Relaxed structures: NiTe

One point defect at a time was put into NiTe: Ni vacancy; H interstitial. The perfect cell has 32 atoms. Its lattice was held, and the atoms relaxed.

A neutral Ni vacancy in NiTe (P63/mmc), 32-atom cell, relaxed in PBEsol:
{"group": "P-3m1", "cell": {"a": 7.946, "c": 10.347}, "sites": [["Ni", "1b", 0, 0, 0.5], ["Ni", "2c", 0, 0, 0.2475], ["Ni", "3e", 0, 0.5, 0], ["Ni", "3f", 0, 0.5, 0.5], ["Ni", "6i", 0.0067, 0.5034, 0.75], ["Te", "2d", "1/3", "2/3", 0.1236], ["Te", "2d", "1/3", "2/3", 0.6209], ["Te", "6i", 0.166, 0.3321, 0.8733], ["Te", "6i", 0.1668, 0.3336, 0.3733]]}

A neutral H interstitial in NiTe (P63/mmc), 32-atom cell, relaxed in PBEsol:
33
Lattice="7.9463 0 0 -3.9731 6.8817 0 0 0 10.3471" pbc="T T T"
Ni -1.986 3.45 0
Ni 1.988 3.539 0.007
Te 5.961 1.133 1.239
Te 1.988 1.241 1.235
Te -0.023 4.632 1.321
Te 3.997 4.633 1.321
Ni 5.958 3.31 2.545
Ni -0.008 0.079 2.559
Ni 3.986 0.076 2.559
Ni 1.987 3.51 2.587
Te 0.019 2.322 3.88
Te 3.952 2.317 3.88
H -2.015 4.161 3.88
Te 1.989 5.792 3.88
Te -1.985 6.136 3.88
Ni -0.008 0.079 5.201
Ni 3.986 0.076 5.202
Ni 5.958 3.31 5.216
Ni 1.987 3.51 5.173
Te -0.023 4.632 6.44
Te 3.997 4.633 6.439
Te 5.961 1.133 6.521
Te 1.988 1.241 6.525
Ni 0.021 0.037 7.774
Ni 3.955 0.037 7.774
Ni -1.986 3.45 7.76
Ni 1.988 3.539 7.753
Te 0.018 2.352 9.054
Te 3.958 2.352 9.054
Te -1.985 5.747 9.054
Te 1.988 5.784 9.054
Ni 0.021 0.037 10.333
Ni 3.955 0.037 10.333
